Relaxed structures: Nb3Al

The amount of Zn in Nb3Al was varied, by putting it in place of one Al atom in cells of 32 and 16 atoms. In each cell the atoms and the lattice relaxed.

Zn substituting for Al in Nb3Al (Pm-3n), 12.5% Zn, relaxed in PBEsol (Quantum ESPRESSO):
{"group": "Im-3", "cell": {"a": 10.27}, "sites": [["Al", "6b", 0, 0, 0.5], ["Al", "8c", 0.25, 0.25, 0.25], ["Nb", "24g", 0, 0.1255, 0.2504], ["Nb", "24g", 0, 0.3733, 0.2503], ["Zn", "2a", 0, 0, 0]]}

Zn substituting for Al in Nb3Al (Pm-3n), 25% Zn, relaxed in PBEsol (Quantum ESPRESSO):
{"group": "Fm-3", "cell": {"a": 10.261}, "sites": [["Al", "4b", 0, 0, 0.5], ["Al", "8c", 0.25, 0.25, 0.25], ["Nb", "48h", 0, 0.1263, 0.2508], ["Zn", "4a", 0, 0, 0]]}
